Relaxed structures: ScInN2

In ScInN2, every Sc atom was replaced by B or Al. Each began in the structure of ScInN2, and the atoms and the lattice relaxed within its symmetry.

AlInN2 (P-4m2), held on the lattice of ScInN2, relaxed in PBE (ABINIT):
{"group": "P-4m2", "cell": {"a": 3.534, "c": 4.909}, "sites": [["Al", "1c", 0.5, 0.5, 0.5], ["In", "1a", 0, 0, 0], ["N", "2g", 0, 0.5, 0.7092]]}
